Sr4Pt2Cd6Al5Ga3 (Fmm2)

Sr4Pt2Cd6Al5Ga3 was built from Sr2PtZn3Ga4 (P-4m2) by replacing Zn by Cd, then replacing 62.5% of the Ga by Al in an ordered pattern.

How was it computed?
Structure relaxed by r2SCAN in our DFT code. Relaxed separately: the hybrid HSE06 (our DFT code) and PBEsol (our DFT code).

Computing times, on virtual CPUs of a shared AMD EPYC server
Method | k-points | One run
r2SCAN (our DFT code) | 5×5×5 | 3.1 min on 2 CPUs
r2SCAN (VASP) | 5×5×5 | not given
PBEsol (our DFT code) | 5×5×5 | 3.6 min on 1 CPU
r2SCAN+SOC (our DFT code) | 5×5×5 | 7.2 min on 6 CPUs
MS1 (VASP) | 5×5×5 | not given
HSE06 (our DFT code) | 5×5×5 | 5.6 min on 16 CPUs
One run is the wall time to compute the 20-atom cell from scratch, at fixed geometry with those k-points, plus any analysis of its bands, orbitals and charges, which differs between methods.

HSE06 tends to make a metal's bands too wide and its moments too large, so a GGA is often nearer to measurement. The density of states is a broadened average over interpolated bands, and can be 20% or more from the value at the Fermi level itself.

Where are the atoms?
The crystal is orthorhombic, Fmm2 (No. 42), with a = 9.028 Å, b = 9.068 Å, c = 22.372 Å. Its sites are Cd 8d (0.224, 0, 0.2512), 8b (1/4, 1/4, 0.0708), 4a (0, 0, 0.4445), 4a (0, 0, 0.9144); Al 8d (0.278, 0, 0.4989), 8b (1/4, 1/4, 0.1939), 4a (0, 0, 0.7940); Ga 8c (0, 0.277, 0.4985), 4a (0, 0, 0.3224); Sr 8b (1/4, 1/4, 0.3699), 4a (0, 0, 0.6324), 4a (0, 0, 0.1280); Pt 8c (0, 0.246, 0.2489).

What does the calculation predict?
Formation energy (eV/atom): r2SCAN gives −0.415, HSE06 gives −0.391, PBEsol gives −0.375
Volume per atom (Å³): r2SCAN gives 22.89, HSE06 gives 23.22, PBEsol gives 22.27
Density of states within 0.4 eV of E_F (states/eV per atom): r2SCAN gives 0.40, HSE06 gives 0.36, PBEsol gives 0.44

It has no band gap in r2SCAN. It has none in HSE06 either.

What is known of its stability?
At 0 K, the machine-learned potential PET-MAD-S 1.6 finds no imaginary vibration in a supercell of 80 atoms.